Relaxed structures: Hf2TaNbGe2

Shear strain was applied to Hf2TaNbGe2 between [001] and [010]. The strain is the decrease of the right angle between them, in hundredths of a radian. Indices refer to the conventional cell of the ordered crystal (Immm). On the tetragonal axes of the simpler crystal in which Nb and Ta aren't told apart, [001] is of the type <001> and [010] is of the type <100>. Only the atoms relaxed in the strained cells.

Hf2TaNbGe2 (Immm), relaxed in BEEF-vdW (VASP):
{"group": "Immm", "cell": {"a": 3.853, "b": 3.889, "c": 14.792}, "sites": [["Ge", "4i", 0, 0, 0.1362], ["Hf", "4i", 0, 0, 0.3236], ["Nb", "2d", 0, 0.5, 0], ["Ta", "2b", 0, 0.5, 0.5]]}

Hf2TaNbGe2 (Immm), relaxed in vdW-DF-cx (VASP):
{"group": "Immm", "cell": {"a": 3.827, "b": 3.857, "c": 14.707}, "sites": [["Ge", "4i", 0, 0, 0.1367], ["Hf", "4i", 0, 0, 0.3236], ["Nb", "2d", 0, 0.5, 0], ["Ta", "2b", 0, 0.5, 0.5]]}

Hf2TaNbGe2 (Immm), relaxed in r2SCAN+D3(BJ)-ATM+SOC (our DFT code):
{"group": "Immm", "cell": {"a": 3.813, "b": 3.864, "c": 14.699}, "sites": [["Ge", "4i", 0, 0, 0.1362], ["Hf", "4i", 0, 0, 0.3234], ["Nb", "2d", 0, 0.5, 0], ["Ta", "2b", 0, 0.5, 0.5]]}

Hf2TaNbGe2 (Immm), relaxed in LDA (SIESTA):
{"group": "Immm", "cell": {"a": 3.772, "b": 3.81, "c": 14.546}, "sites": [["Ge", "4i", 0, 0, 0.1374], ["Hf", "4i", 0, 0, 0.3236], ["Nb", "2d", 0, 0.5, 0], ["Ta", "2b", 0, 0.5, 0.5]]}

Hf2TaNbGe2 (Immm), +1.5% shear strain between [001] and [010], relaxed in r2SCAN (our DFT code):
{"group": "C2/m", "cell": {"a": 15.191, "b": 3.828, "c": 3.875, "beta": 103.92}, "sites": [["Ge", "4i", 0.1361, 0, 0.1333], ["Hf", "4i", 0.1765, 0.5, 0.673], ["Nb", "2c", 0, 0, 0.5], ["Ta", "2b", 0, 0.5, 0]]}

Hf2TaNbGe2 (Immm), +1.5% shear strain between [001] and [010], relaxed in PBEsol (our DFT code):
{"group": "C2/m", "cell": {"a": 15.093, "b": 3.81, "c": 3.835, "beta": 103.86}, "sites": [["Ge", "4i", 0.1361, 0, 0.1331], ["Hf", "4i", 0.1768, 0.5, 0.673], ["Nb", "2c", 0, 0, 0.5], ["Ta", "2b", 0, 0.5, 0]]}

Hf2TaNbGe2 (Immm), +1.5% shear strain between [001] and [010], relaxed in BEEF-vdW (VASP):
{"group": "C2/m", "cell": {"a": 15.238, "b": 3.852, "c": 3.889, "beta": 103.93}, "sites": [["Ge", "4i", 0.1363, 0, 0.1333], ["Hf", "4i", 0.1764, 0.5, 0.6726], ["Nb", "2c", 0, 0, 0.5], ["Ta", "2b", 0, 0.5, 0]]}

Hf2TaNbGe2 (Immm), +1.5% shear strain between [001] and [010], relaxed in HSE06 (our DFT code):
{"group": "C2/m", "cell": {"a": 15.189, "b": 3.819, "c": 3.888, "beta": 103.97}, "sites": [["Ge", "4i", 0.1352, 0, 0.1327], ["Hf", "4i", 0.1767, 0.5, 0.6734], ["Nb", "2c", 0, 0, 0.5], ["Ta", "2b", 0, 0.5, 0]]}

Hf2TaNbGe2 (Immm), +1.5% shear strain between [001] and [010], relaxed in LDA (SIESTA):
{"group": "C2/m", "cell": {"a": 14.983, "b": 3.772, "c": 3.81, "beta": 103.87}, "sites": [["Ge", "4i", 0.1374, 0, 0.1342], ["Hf", "4i", 0.1764, 0.5, 0.6723], ["Nb", "2c", 0, 0, 0.5], ["Ta", "2b", 0, 0.5, 0]]}

Hf2TaNbGe2 (Immm), +3% shear strain between [001] and [010], relaxed in r2SCAN (our DFT code):
{"group": "C2/m", "cell": {"a": 15.136, "b": 3.828, "c": 3.875, "beta": 103.11}, "sites": [["Ge", "4i", 0.1361, 0, 0.1307], ["Hf", "4i", 0.1765, 0.5, 0.6695], ["Nb", "2c", 0, 0, 0.5], ["Ta", "2b", 0, 0.5, 0]]}

Hf2TaNbGe2 (Immm), +3% shear strain between [001] and [010], relaxed in PBEsol (our DFT code):
{"group": "C2/m", "cell": {"a": 15.039, "b": 3.81, "c": 3.835, "beta": 103.05}, "sites": [["Ge", "4i", 0.1362, 0, 0.1302], ["Hf", "4i", 0.1767, 0.5, 0.6691], ["Nb", "2c", 0, 0, 0.5], ["Ta", "2b", 0, 0.5, 0]]}

Hf2TaNbGe2 (Immm), +3% shear strain between [001] and [010], relaxed in BEEF-vdW (VASP):
{"group": "C2/m", "cell": {"a": 15.183, "b": 3.852, "c": 3.89, "beta": 103.12}, "sites": [["Ge", "4i", 0.1363, 0, 0.1304], ["Hf", "4i", 0.1764, 0.5, 0.6687], ["Nb", "2c", 0, 0, 0.5], ["Ta", "2b", 0, 0.5, 0]]}

Hf2TaNbGe2 (Immm), +3% shear strain between [001] and [010], relaxed in HSE06 (our DFT code):
{"group": "C2/m", "cell": {"a": 15.133, "b": 3.819, "c": 3.888, "beta": 103.16}, "sites": [["Ge", "4i", 0.1352, 0, 0.1302], ["Hf", "4i", 0.1767, 0.5, 0.6701], ["Nb", "2c", 0, 0, 0.5], ["Ta", "2b", 0, 0.5, 0]]}

Hf2TaNbGe2 (Immm), +3% shear strain between [001] and [010], relaxed in LDA (SIESTA):
{"group": "C2/m", "cell": {"a": 14.928, "b": 3.772, "c": 3.811, "beta": 103.06}, "sites": [["Ge", "4i", 0.1375, 0, 0.1311], ["Hf", "4i", 0.1764, 0.5, 0.6681], ["Nb", "2c", 0, 0, 0.5], ["Ta", "2b", 0, 0.5, 0]]}

Hf2TaNbGe2 (Immm), +4.5% shear strain between [001] and [010], relaxed in r2SCAN (our DFT code):
{"group": "C2/m", "cell": {"a": 15.081, "b": 3.828, "c": 3.876, "beta": 102.3}, "sites": [["Ge", "4i", 0.1363, 0, 0.1281], ["Hf", "4i", 0.1764, 0.5, 0.6659], ["Nb", "2c", 0, 0, 0.5], ["Ta", "2b", 0, 0.5, 0]]}

Hf2TaNbGe2 (Immm), +4.5% shear strain between [001] and [010], relaxed in PBEsol (our DFT code):
{"group": "C2/m", "cell": {"a": 14.985, "b": 3.81, "c": 3.836, "beta": 102.24}, "sites": [["Ge", "4i", 0.1363, 0, 0.1274], ["Hf", "4i", 0.1766, 0.5, 0.6651], ["Nb", "2c", 0, 0, 0.5], ["Ta", "2b", 0, 0.5, 0]]}

Hf2TaNbGe2 (Immm), +4.5% shear strain between [001] and [010], relaxed in BEEF-vdW (VASP):
{"group": "C2/m", "cell": {"a": 15.128, "b": 3.852, "c": 3.89, "beta": 102.31}, "sites": [["Ge", "4i", 0.1365, 0, 0.1273], ["Hf", "4i", 0.1763, 0.5, 0.6645], ["Nb", "2c", 0, 0, 0.5], ["Ta", "2b", 0, 0.5, 0]]}

Hf2TaNbGe2 (Immm), +4.5% shear strain between [001] and [010], relaxed in vdW-DF-cx (VASP):
{"group": "C2/m", "cell": {"a": 15.04, "b": 3.826, "c": 3.86, "beta": 102.28}, "sites": [["Ge", "4i", 0.137, 0, 0.1276], ["Hf", "4i", 0.1763, 0.5, 0.6642], ["Nb", "2c", 0, 0, 0.5], ["Ta", "2b", 0, 0.5, 0]]}

Hf2TaNbGe2 (Immm), +4.5% shear strain between [001] and [010], relaxed in r2SCAN+D3(BJ)-ATM+SOC (our DFT code):
{"group": "C2/m", "cell": {"a": 15.034, "b": 3.813, "c": 3.865, "beta": 102.3}, "sites": [["Ge", "4i", 0.1364, 0, 0.1282], ["Hf", "4i", 0.1765, 0.5, 0.666], ["Nb", "2c", 0, 0, 0.5], ["Ta", "2b", 0, 0.5, 0]]}

Hf2TaNbGe2 (Immm), +4.5% shear strain between [001] and [010], relaxed in HSE06 (our DFT code):
{"group": "C2/m", "cell": {"a": 15.079, "b": 3.819, "c": 3.889, "beta": 102.35}, "sites": [["Ge", "4i", 0.1353, 0, 0.1278], ["Hf", "4i", 0.1766, 0.5, 0.6668], ["Nb", "2c", 0, 0, 0.5], ["Ta", "2b", 0, 0.5, 0]]}

Hf2TaNbGe2 (Immm), +4.5% shear strain between [001] and [010], relaxed in LDA (SIESTA):
{"group": "C2/m", "cell": {"a": 14.875, "b": 3.772, "c": 3.811, "beta": 102.25}, "sites": [["Ge", "4i", 0.1376, 0, 0.128], ["Hf", "4i", 0.1763, 0.5, 0.6638], ["Nb", "2c", 0, 0, 0.5], ["Ta", "2b", 0, 0.5, 0]]}
